Relaxed structures: KrF2

Hydrostatic pressure was applied to KrF2. The atoms and the lattice relaxed at each pressure.

KrF2 (I4/mmm), unstable to distortion according to a learned potential, relaxed in HSE06+D3 (VASP):
{"group": "I4/mmm", "cell": {"a": 4.269, "c": 6.582}, "sites": [["F", "4e", 0, 0, 0.2853], ["Kr", "2a", 0, 0, 0]]}

KrF2 (I4/mmm), unstable to distortion according to a learned potential, relaxed in rev-vdW-DF2 (VASP):
{"group": "I4/mmm", "cell": {"a": 4.119, "c": 6.545}, "sites": [["F", "4e", 0, 0, 0.2958], ["Kr", "2a", 0, 0, 0]]}

KrF2 (I4/mmm), unstable to distortion according to a learned potential, relaxed in r2SCAN+D3(BJ) (VASP):
{"group": "I4/mmm", "cell": {"a": 4.067, "c": 6.489}, "sites": [["F", "4e", 0, 0, 0.2947], ["Kr", "2a", 0, 0, 0]]}

KrF2 (I4/mmm), at 0.5 GPa, relaxed in HSE06+D3 (VASP):
{"group": "I4/mmm", "cell": {"a": 4.182, "c": 6.536}, "sites": [["F", "4e", 0, 0, 0.2872], ["Kr", "2a", 0, 0, 0]]}

KrF2 (I4/mmm), at 0.5 GPa, relaxed in rev-vdW-DF2 (VASP):
{"group": "I4/mmm", "cell": {"a": 4.056, "c": 6.514}, "sites": [["F", "4e", 0, 0, 0.297], ["Kr", "2a", 0, 0, 0]]}

KrF2 (I4/mmm), at 0.5 GPa, relaxed in r2SCAN+D3(BJ) (VASP):
{"group": "I4/mmm", "cell": {"a": 4.015, "c": 6.465}, "sites": [["F", "4e", 0, 0, 0.2956], ["Kr", "2a", 0, 0, 0]]}

KrF2 (I4/mmm), at 1 GPa, relaxed in HSE06+D3 (VASP):
{"group": "I4/mmm", "cell": {"a": 4.116, "c": 6.501}, "sites": [["F", "4e", 0, 0, 0.2886], ["Kr", "2a", 0, 0, 0]]}

KrF2 (I4/mmm), at 1 GPa, relaxed in rev-vdW-DF2 (VASP):
{"group": "I4/mmm", "cell": {"a": 4.009, "c": 6.491}, "sites": [["F", "4e", 0, 0, 0.2978], ["Kr", "2a", 0, 0, 0]]}

KrF2 (I4/mmm), at 1 GPa, relaxed in r2SCAN+D3(BJ) (VASP):
{"group": "I4/mmm", "cell": {"a": 3.972, "c": 6.445}, "sites": [["F", "4e", 0, 0, 0.2964], ["Kr", "2a", 0, 0, 0]]}

KrF2 (I4/mmm), at 1.5 GPa, relaxed in HSE06+D3 (VASP):
{"group": "I4/mmm", "cell": {"a": 4.062, "c": 6.469}, "sites": [["F", "4e", 0, 0, 0.2899], ["Kr", "2a", 0, 0, 0]]}

KrF2 (I4/mmm), at 1.5 GPa, relaxed in rev-vdW-DF2 (VASP):
{"group": "I4/mmm", "cell": {"a": 3.968, "c": 6.471}, "sites": [["F", "4e", 0, 0, 0.2986], ["Kr", "2a", 0, 0, 0]]}

KrF2 (I4/mmm), at 1.5 GPa, relaxed in r2SCAN+D3(BJ) (VASP):
{"group": "I4/mmm", "cell": {"a": 3.935, "c": 6.427}, "sites": [["F", "4e", 0, 0, 0.297], ["Kr", "2a", 0, 0, 0]]}

KrF2 (I4/mmm), at 2 GPa, relaxed in HSE06+D3 (VASP):
{"group": "I4/mmm", "cell": {"a": 4.017, "c": 6.444}, "sites": [["F", "4e", 0, 0, 0.2909], ["Kr", "2a", 0, 0, 0]]}

KrF2 (I4/mmm), at 2 GPa, relaxed in rev-vdW-DF2 (VASP):
{"group": "I4/mmm", "cell": {"a": 3.933, "c": 6.454}, "sites": [["F", "4e", 0, 0, 0.2992], ["Kr", "2a", 0, 0, 0]]}

KrF2 (I4/mmm), at 2 GPa, relaxed in r2SCAN+D3(BJ) (VASP):
{"group": "I4/mmm", "cell": {"a": 3.903, "c": 6.411}, "sites": [["F", "4e", 0, 0, 0.2975], ["Kr", "2a", 0, 0, 0]]}
